Relaxed structures: Cu4SiGeTe6

Biaxial strain was applied to Cu4SiGeTe6 in the (100) plane. Positive strain is tensile. Indices refer to the conventional cell of the ordered crystal (Cm). The atoms and the rest of the lattice relaxed, so that the only stress is the imposed one.

Cu4SiGeTe6 (Cm), relaxed in HSE12s:
{"group": "Cm", "cell": {"a": 7.356, "b": 12.65, "c": 7.355, "beta": 109.67}, "sites": [["Cu", "4b", 0.0001, 0.1655, 0.4999], ["Cu", "4b", 0.4993, 0.1672, 0.0006], ["Ge", "2a", 0.4836, 0, 0.5162], ["Si", "2a", 0.486, 0.5, 0.0145], ["Te", "2a", 0.3643, 0, 0.1242], ["Te", "2a", 0.3756, 0.5, 0.6364], ["Te", "4b", 0.3699, 0.1711, 0.6299], ["Te", "4b", 0.3726, 0.3349, 0.1274]]}

Cu4SiGeTe6 (Cm), -0.8% biaxial strain in the (100) plane, relaxed in r2SCAN:
{"group": "Cm", "cell": {"a": 7.313, "b": 12.477, "c": 7.229, "beta": 107.96}, "sites": [["Cu", "4b", 0.0031, 0.1663, 0.5009], ["Cu", "4b", 0.4992, 0.1676, 0.0003], ["Ge", "2a", 0.488, 0, 0.513], ["Si", "2a", 0.4873, 0.5, 0.0125], ["Te", "2a", 0.3645, 0, 0.1173], ["Te", "2a", 0.3821, 0.5, 0.6336], ["Te", "4b", 0.3663, 0.1739, 0.6328], ["Te", "4b", 0.367, 0.332, 0.1312]]}

Cu4SiGeTe6 (Cm), -0.8% biaxial strain in the (100) plane, relaxed in PBEsol:
{"group": "Cm", "cell": {"a": 7.246, "b": 12.382, "c": 7.16, "beta": 107.49}, "sites": [["Cu", "4b", 0.0035, 0.1663, 0.5003], ["Cu", "4b", 0.4997, 0.1677, 0.0004], ["Ge", "2a", 0.4888, 0, 0.5122], ["Si", "2a", 0.4877, 0.5, 0.0121], ["Te", "2a", 0.3655, 0, 0.1156], ["Te", "2a", 0.3834, 0.5, 0.6321], ["Te", "4b", 0.3651, 0.1752, 0.6342], ["Te", "4b", 0.3656, 0.3306, 0.1324]]}

Cu4SiGeTe6 (Cm), -0.8% biaxial strain in the (100) plane, relaxed in HSE06:
{"group": "Cm", "cell": {"a": 7.359, "b": 12.526, "c": 7.275, "beta": 109.1}, "sites": [["Cu", "4b", 0.0007, 0.3329, 0.0012], ["Cu", "4b", 0.0021, 0.1655, 0.5006], ["Ge", "2a", 0.4841, 0, 0.5154], ["Si", "2a", 0.4862, 0.5, 0.0138], ["Te", "2a", 0.3638, 0, 0.1213], ["Te", "2a", 0.376, 0.5, 0.6339], ["Te", "4b", 0.3682, 0.1725, 0.6309], ["Te", "4b", 0.3705, 0.3335, 0.1285]]}

Cu4SiGeTe6 (Cm), -1.6% biaxial strain in the (100) plane, relaxed in r2SCAN:
{"group": "Cm", "cell": {"a": 7.338, "b": 12.376, "c": 7.17, "beta": 107.59}, "sites": [["Cu", "4b", 0.0006, 0.3325, 0.0009], ["Cu", "4b", 0.0052, 0.1663, 0.5012], ["Ge", "2a", 0.4888, 0, 0.5125], ["Si", "2a", 0.4872, 0.5, 0.0123], ["Te", "2a", 0.3625, 0, 0.1167], ["Te", "2a", 0.381, 0.5, 0.6329], ["Te", "4b", 0.3655, 0.1741, 0.6328], ["Te", "4b", 0.3655, 0.3316, 0.1313]]}

Cu4SiGeTe6 (Cm), -1.6% biaxial strain in the (100) plane, relaxed in PBEsol:
{"group": "Cm", "cell": {"a": 7.273, "b": 12.282, "c": 7.103, "beta": 107.11}, "sites": [["Cu", "4b", 0.0011, 0.3324, 0.0011], ["Cu", "4b", 0.006, 0.1663, 0.5007], ["Ge", "2a", 0.4895, 0, 0.5115], ["Si", "2a", 0.4874, 0.5, 0.0118], ["Te", "2a", 0.363, 0, 0.1147], ["Te", "2a", 0.3819, 0.5, 0.6312], ["Te", "4b", 0.364, 0.3303, 0.1327], ["Te", "4b", 0.3646, 0.1754, 0.6343]]}

Cu4SiGeTe6 (Cm), -1.6% biaxial strain in the (100) plane, relaxed in HSE06:
{"group": "Cm", "cell": {"a": 7.384, "b": 12.425, "c": 7.216, "beta": 108.82}, "sites": [["Cu", "4b", 0.0023, 0.333, 0.002], ["Cu", "4b", 0.0044, 0.1654, 0.5012], ["Ge", "2a", 0.4842, 0, 0.5147], ["Si", "2a", 0.4858, 0.5, 0.0133], ["Te", "2a", 0.3616, 0, 0.1199], ["Te", "2a", 0.3745, 0.5, 0.6326], ["Te", "4b", 0.3676, 0.173, 0.6311], ["Te", "4b", 0.3693, 0.3331, 0.1288]]}

Cu4SiGeTe6 (Cm), -2.4% biaxial strain in the (100) plane, relaxed in r2SCAN:
{"group": "Cm", "cell": {"a": 7.364, "b": 12.276, "c": 7.112, "beta": 107.22}, "sites": [["Cu", "4b", 0.0024, 0.3325, 0.0017], ["Cu", "4b", 0.0076, 0.1663, 0.5017], ["Ge", "2a", 0.4889, 0, 0.5114], ["Si", "2a", 0.4869, 0.5, 0.0118], ["Te", "2a", 0.3601, 0, 0.1154], ["Te", "2a", 0.3792, 0.5, 0.6317], ["Te", "4b", 0.3643, 0.3313, 0.1318], ["Te", "4b", 0.3648, 0.1744, 0.6331]]}

Cu4SiGeTe6 (Cm), -2.4% biaxial strain in the (100) plane, relaxed in PBEsol:
{"group": "Cm", "cell": {"a": 7.302, "b": 12.182, "c": 7.045, "beta": 106.61}, "sites": [["Cu", "4b", 0.0027, 0.3325, 0.0017], ["Cu", "4b", 0.0087, 0.1663, 0.501], ["Ge", "2a", 0.4906, 0, 0.5106], ["Si", "2a", 0.4872, 0.5, 0.0115], ["Te", "2a", 0.3601, 0, 0.1137], ["Te", "2a", 0.3804, 0.5, 0.6304], ["Te", "4b", 0.3622, 0.3299, 0.1331], ["Te", "4b", 0.3638, 0.1756, 0.6345]]}

Cu4SiGeTe6 (Cm), -2.4% biaxial strain in the (100) plane, relaxed in HSE06:
{"group": "Cm", "cell": {"a": 7.412, "b": 12.324, "c": 7.157, "beta": 108.51}, "sites": [["Cu", "4b", 0.004, 0.3332, 0.0028], ["Cu", "4b", 0.0068, 0.1653, 0.5018], ["Ge", "2a", 0.4845, 0, 0.514], ["Si", "2a", 0.4854, 0.5, 0.0128], ["Te", "2a", 0.3592, 0, 0.1184], ["Te", "2a", 0.373, 0.5, 0.6314], ["Te", "4b", 0.3669, 0.1734, 0.6313], ["Te", "4b", 0.368, 0.3326, 0.1291]]}

Cu4SiGeTe6 (Cm), -2.4% biaxial strain in the (100) plane, relaxed in HSE12s:
{"group": "Cm", "cell": {"a": 7.436, "b": 12.348, "c": 7.179, "beta": 108.91}, "sites": [["Cu", "4b", 0.0044, 0.3333, 0.0033], ["Cu", "4b", 0.0065, 0.1652, 0.5021], ["Ge", "2a", 0.4835, 0, 0.5142], ["Si", "2a", 0.4849, 0.5, 0.0129], ["Te", "2a", 0.358, 0, 0.1195], ["Te", "2a", 0.3709, 0.5, 0.6321], ["Te", "4b", 0.3678, 0.1726, 0.6305], ["Te", "4b", 0.3692, 0.3333, 0.1282]]}

Cu4SiGeTe6 (Cm), -2.4% biaxial strain in the (100) plane, other dimensions held, relaxed in r2SCAN:
{"group": "Cm", "cell": {"a": 7.272, "b": 12.276, "c": 7.112, "beta": 107.9}, "sites": [["Cu", "4b", 0.0006, 0.3327, 0.0014], ["Cu", "4b", 0.0052, 0.166, 0.5012], ["Ge", "2a", 0.4886, 0, 0.5125], ["Si", "2a", 0.4869, 0.5, 0.0124], ["Te", "2a", 0.3629, 0, 0.1165], ["Te", "2a", 0.3806, 0.5, 0.632], ["Te", "4b", 0.3655, 0.3312, 0.1313], ["Te", "4b", 0.3658, 0.1745, 0.6328]]}

Cu4SiGeTe6 (Cm), -2.4% biaxial strain in the (100) plane, other dimensions held, relaxed in PBEsol:
{"group": "Cm", "cell": {"a": 7.202, "b": 12.182, "c": 7.045, "beta": 107.46}, "sites": [["Cu", "4b", 0.0008, 0.3326, 0.0015], ["Cu", "4b", 0.0062, 0.1659, 0.5006], ["Ge", "2a", 0.4895, 0, 0.5118], ["Si", "2a", 0.4867, 0.5, 0.0122], ["Te", "2a", 0.363, 0, 0.1147], ["Te", "2a", 0.3818, 0.5, 0.6307], ["Te", "4b", 0.3638, 0.3298, 0.1325], ["Te", "4b", 0.3653, 0.1758, 0.6341]]}

Cu4SiGeTe6 (Cm), -2.4% biaxial strain in the (100) plane, other dimensions held, relaxed in HSE06:
{"group": "Cm", "cell": {"a": 7.317, "b": 12.324, "c": 7.158, "beta": 108.97}, "sites": [["Cu", "4b", 0.0021, 0.3332, 0.0025], ["Cu", "4b", 0.0043, 0.1651, 0.5012], ["Ge", "2a", 0.4844, 0, 0.5147], ["Si", "2a", 0.4857, 0.5, 0.0132], ["Te", "2a", 0.3622, 0, 0.1196], ["Te", "2a", 0.3747, 0.5, 0.6318], ["Te", "4b", 0.3677, 0.1735, 0.6313], ["Te", "4b", 0.369, 0.3325, 0.1288]]}
